Er4EuZn15 (R-3m)

The starting structure is that of Er4YAl15 (R-3m), with Y replaced by Eu, and Al replaced by Zn.

VASP relaxed the atoms and the lattice in PBE+U, with PBE PAW potentials (Zn, Eu, Er_3), a 520 eV cutoff, Gaussian smearing of 0.1 eV, U = 6 eV on Eu f and 5×5×5 k-points along the computed cell's own vectors. The spins are collinear and spin–orbit coupling is left out, so no moment has an orbital part. An atom's moment is the part within a sphere round it, so the atoms' moments needn't add up to the cell's.

Computing times, on virtual CPUs of a shared Intel Xeon server
Method | k-points | Work | Runs | Total CPU time
PBE+U (VASP) | 5×5×5 | 1 cell of 20 atoms, relaxed | 2 | 8.4 h
A total includes any relaxation, mostly from another method's geometry, and further runs for band edges, spin states, other properties or references, whose cells and meshes can differ.

A machine-learned potential finds that the relaxed structure, once disturbed, distorts and gains about 31 meV per atom or more. The 4f electrons of Er are frozen in the core, as in Er³⁺, so no computed moment includes theirs. By Hund's rules the free ion has 9 μB, from spin and orbit together, and a crystal's field can lower that. The PBE+U formation energy is against the pure elements, each relaxed by the same method, and has no fitted corrections. In a test on known compounds, such values lay typically 0.05 eV per atom from measured enthalpies, and over 0.18 in one case of ten. It doesn't show whether the crystal is stable against other compounds.

The crystal is trigonal, R-3m (No. 166, hexagonal axes), with a = 6.127 Å, c = 35.743 Å. These and the sites are of the conventional cell, and the computed one has 20 atoms.

Element | Site | Position | Spin moment in PBE+U, without the 4f electrons of Er (μB)
Zn | 18h | 0.5037, 0.0073, 0.1363 | 0.00
Zn | 18h | 0.3757, 0.1878, 0.0669 | 0.00
Zn | 9e | 0, 1/2, 0 | 0.01
Eu | 3a | 0, 0, 0 | 6.74
Er | 6c | 0, 0, 0.1272 | 0.00
Er | 6c | 0, 0, 0.4030 | 0.00

Property | Method and value
Net spin moment of the 20-atom cell, without the 4f electrons of Er | PBE+U gives 7.35 μB
Formation energy | PBE+U gives −0.209 eV/atom
Volume | PBE+U gives 19.37 Å³ per atom

In PBE+U the state given has parallel spins, and no gap or one of under 0.1 eV. Its spins started with sizes of 7 μB on Eu. The crystal was relaxed from a start with parallel spins. No other order was tried, so the true one is left open. The relaxation kept the symmetry of the atoms and their starting spins. Any distortions of under 0.02 Å were then averaged out.